Trigonal Ge3S4Se2 from first principles

This crystal was modelled from Hf3S4Se2 (P3m1; itself made from HfS2 by substitution) by replacing Hf by Ge.

The geometry is from r2SCAN+D3(BJ) (our DFT code, 500 eV cutoff) under symmetry constraints. Single-point runs followed with the hybrid HISS+SOC (our DFT code). Values from the hybrid HSE06+D3(BJ) (our DFT code) and rVV10 (our DFT code) follow a separate relaxation.

Computing times, on virtual CPUs of a shared AMD EPYC server
Method | k-points | One run
r2SCAN+D3(BJ) (our DFT code) | 10×10×2 | 54 s on 1 CPU
rVV10 (our DFT code) | 10×10×2 | 38 s on 1 CPU
rSCAN (VASP) | 10×10×2 | not given
HISS+SOC (our DFT code) | 6×6×1 | 3 min on 4 CPUs
HSE06+D3(BJ) (our DFT code) | 10×10×2 | 48 s on 6 CPUs
One run is the wall time to compute the 9-atom cell from scratch, at fixed geometry with those k-points, plus any analysis of its bands, orbitals and charges, which differs between methods.

The formation energy's elemental references include the S8 molecule. HSE06+D3(BJ) (our DFT code): In tests on layered crystals, this functional made a layer's own lattice about 1% too small, and put the layers about 3% too close. HISS is a doubly range-separated hybrid on PBE, with exact exchange only at middle range. The density of states is a broadened average over interpolated bands, and can be 20% or more from the value at the Fermi level itself.

The crystal is trigonal (P3m1). Its primitive cell in fractional coordinates:
a, b, c = 3.471, 3.471, 17.899 Å; α, β, γ = 90°, 90°, 120°
S 0.6667 0.3333 0.0785
S 0 0 0.5876
S 0.6667 0.3333 0.4162
S 0.6667 0.3333 0.7399
Se 0 0 0.2553
Se 0 0 0.9176
Ge 0.3333 0.6667 0.0018
Ge 0.3333 0.6667 0.3397
Ge 0.3333 0.6667 0.6635

Band gap (eV): r2SCAN+D3(BJ) gives 0.24, HSE06+D3(BJ) gives 0.62, rVV10 gives 0.00, HISS+SOC gives 0.65
Formation energy (eV/atom): r2SCAN+D3(BJ) gives −0.280, HSE06+D3(BJ) gives −0.323, rVV10 gives −0.205
Volume per atom (Å³): r2SCAN+D3(BJ) gives 20.75, HSE06+D3(BJ) gives 19.63, rVV10 gives 21.52
Bulk modulus (GPa): HSE06+D3(BJ) gives 48, rVV10 gives 40
Density of states at E_F (states/eV per atom): rVV10 gives 0.20
Shear modulus (GPa): HSE06+D3(BJ) gives 31, rVV10 gives 18

At 0 K, r2SCAN+D3(BJ) finds no imaginary vibration at the zone centre.